Orthorhombic CsK2Au2 from first principles

The starting structure is a calculated one from the Alexandria database (agm005828356).

How was it computed?
Our DFT code relaxed the cell in r2SCAN, with our DFT code's soft PAW datasets, plane waves to 500 eV, Gaussian smearing of 0.1 eV. A copy was also relaxed with PBEsol (our DFT code) and the machine-learned potential PET-MAD-S 1.6.

Computing times, on virtual CPUs of a shared AMD EPYC server
Method | k-points | One run
r2SCAN (our DFT code) | 7×7×4 | 2.1 min on 2 CPUs
r2SCAN (VASP) | 7×7×4 | not given
PBEsol (our DFT code) | 7×7×4 | 2 min on 1 CPU
r2SCAN+SOC (our DFT code) | 7×7×4 | 1.8 min on 4 CPUs
HSE06 (our DFT code) | 7×7×4 | 62 s on 16 CPUs
HSE12s (our DFT code) | 7×7×4 | 73 s on 16 CPUs
PET-MAD-S 1.6 | n/a | under 1 s on 1 CPU
One run is the wall time to compute the 10-atom cell from scratch, at fixed geometry with those k-points, plus any analysis of its bands, orbitals and charges, which differs between methods.

The density of states is a broadened average over interpolated bands, and can be 20% or more from the value at the Fermi level itself.

Where are the atoms?
The crystal is orthorhombic (Cmc21). Its primitive cell in extended XYZ format, in Å:
10
Lattice="2.592 -7.774 0 2.592 7.774 0 0 0 9.949" pbc="T T T"
K 2.592 -4.869 3.8
K 2.592 4.869 8.774
K 2.592 -1.801 1.389
K 2.592 1.801 6.363
Cs 2.592 -6.342 0.015
Cs 2.592 6.342 4.99
Au 2.592 -3.724 6.928
Au 2.592 3.724 1.954
Au 2.592 -1.071 7.956
Au 2.592 1.071 2.981

What is known of its stability?
At 0 K, PBEsol finds no imaginary vibration at the zone centre.

What does the calculation predict?
Formation energy (eV/atom): r2SCAN gives −0.271, PBEsol gives −0.144, PET-MAD-S 1.6 gives −0.253
Volume per atom (Å³): r2SCAN gives 40.09, PBEsol gives 38.58, PET-MAD-S 1.6 gives 38.78
Bulk modulus (GPa): PBEsol gives 12, PET-MAD-S 1.6 gives 13
Density of states at E_F (states/eV per atom): r2SCAN gives 0.50, PBEsol gives 0.48
Shear modulus (GPa): PBEsol gives 5, PET-MAD-S 1.6 gives 6
Debye temperature from elasticity (K): PBEsol gives 93, PET-MAD-S 1.6 gives 103

It has no band gap in r2SCAN. It has none in HSE06 or HSE12s either.